Crystal record: Eu3Nd4Hg3 (P63mc)

The starting structure is that of Nd7Rh3 (P63mc), with the Nd on one of its sites replaced by Eu, and Rh replaced by Hg.

Method
VASP relaxed the atoms and the lattice in PBE+U, with PBE PAW potentials (Nd_3, Eu, Hg), a 520 eV cutoff, Gaussian smearing of 0.1 eV, U = 6 eV on Eu f and 3×3×4 k-points along the computed cell's own vectors. The spins are collinear and spin–orbit coupling is left out, so no moment has an orbital part. An atom's moment is the part within a sphere round it, so the atoms' moments needn't add up to the cell's. In a test, a search of spin orders like the one below ended with antiparallel spins for three in four known antiferromagnets, and with parallel ones for seven in eight ferromagnets.

Computing times, on virtual CPUs of a shared Intel Xeon server
Method | k-points | Work | Runs | Total CPU time
PBE+U (VASP) | 3×3×4 | 1 cell of 20 atoms, relaxed | 7 | 63 h
A total includes any relaxation, mostly from another method's geometry, and further runs for band edges, spin states, other properties or references, whose cells and meshes can differ.

The 4f electrons of Nd are frozen in the core, as in Nd³⁺, so no computed moment includes theirs. By Hund's rules the free ion has 3.27 μB, from spin and orbit together, and a crystal's field can lower that. The PBE+U formation energy is against the pure elements, each relaxed by the same method, and has no fitted corrections. In a test on known compounds, such values lay typically 0.05 eV per atom from measured enthalpies, and over 0.18 in one case of ten. It doesn't show whether the crystal is stable against other compounds.

Structure
The crystal is hexagonal, P63mc (No. 186), with a = 10.878 Å, c = 6.710 Å. These and the sites are of the conventional cell, and the computed one has 20 atoms.

Element | Site | Position | Spin moment in PBE+U, without the 4f electrons of Nd (μB)
Nd | 2b | 1/3, 2/3, 0.1221 | 0.00
Nd | 6c | 0.5260, 0.0519, 0.0235 | −0.01
Eu | 6c | 0.1290, 0.2581, 0.2636 | 6.80
Hg | 6c | 0.4127, 0.2064, 0.3079 | 0.00

Results
Property | Method and value
Net spin moment of the 20-atom cell, without the 4f electrons of Nd | PBE+U gives 44.29 μB
Formation energy | PBE+U gives −0.289 eV/atom
Volume | PBE+U gives 34.38 Å³ per atom

In PBE+U the state given has parallel spins, and no gap or one of under 0.1 eV. Its spins started with sizes of 7 μB on Eu. The crystal was first relaxed from a start with parallel spins, and two other patterns of signs were then tried at that geometry. The first state is the one given. The nearest other had antiparallel spins that don't cancel, with a net moment of 29.83 μB for this cell, and lay 10 meV per atom of Eu above it. So small a difference leaves the true order open. The relaxation kept the symmetry of the atoms and their starting spins. Any distortions of under 0.02 Å were then averaged out.